Crystal record: Li3Hg2In3Se3S5 (P1)

Li3Hg2In3Se3S5 was modelled from Ag3Hg2In3Te8 (P-4) by replacing Te by Se, then replacing Ag by Li, then replacing 62.5% of the Se by S in an ordered pattern.

Method
The geometry is from HSE06 (our DFT code, 420 eV cutoff). Values from r2SCAN (our DFT code) follow a separate relaxation.

Computing times, on virtual CPUs of a shared AMD EPYC server
Method | k-points | One run
HSE06 (our DFT code) | 3×3×2 | 1.9 min on 2 CPUs
r2SCAN (our DFT code) | 5×5×3 | 2.6 min on 2 CPUs
TPSS (VASP) | 5×5×3 | not given
HISS (our DFT code) | 3×3×2 | 2.2 min on 2 CPUs
One run is the wall time to compute the 16-atom cell from scratch, at fixed geometry with those k-points, plus any analysis of its bands, orbitals and charges, which differs between methods. Semilocal runs correct the energies, forces and stresses of HSE06 (our DFT code) and HISS (our DFT code) for a coarse k-mesh, and a single run's time leaves them out.

Spin-orbit coupling is left out of the properties listed below, though the crystal holds Hg. The formation energy's elemental references include the S8 molecule. The HSE06 k-mesh is coarse, which can put its gap about 0.05 eV off.

Structure
The crystal is triclinic (P1). Its primitive cell in extended XYZ format, in Å:
16
Lattice="5.8988 -0.0014 -0.0022 -0.0014 5.8465 -0.0036 -0.0043 -0.007 11.5173" pbc="T T T"
Li 0.014 0.005 0.173
Li 5.818 2.833 2.738
Li 2.95 0 8.547
In 2.951 2.943 0.034
In 0.004 2.929 8.663
In 2.978 0.02 2.823
S 1.516 1.47 1.437
S 4.417 4.386 1.438
S 4.431 4.374 7.275
S 4.435 1.455 4.216
S 1.463 1.47 7.28
Se 1.467 4.487 10.111
Se 4.436 1.376 10.118
Se 1.41 4.336 4.182
Hg 5.882 0.03 5.784
Hg 2.98 2.904 5.763

Properties
Property | HSE06 | r2SCAN
Band gap (eV) | 2.11 | 1.58
Formation energy (eV/atom) | −0.849 | −0.886
Volume per atom (Å³) | 24.83 | 24.84
Bulk modulus (GPa) | 41 | 41

In HSE06 the gap is direct. Local-orbital vdW-DF2 in the program SIESTA disagrees on the band gap, giving 0.94 eV. LDA in the program GPAW disagrees on the band gap, giving 1.05 eV.

Stability
At 0 K, PBEsol in our DFT code finds no imaginary vibration at the zone centre. Its HSE06 energy of mixing from Li3Hg2In3Se8 and Li3Hg2In3S8 in the P-4 structure is +7 meV/atom.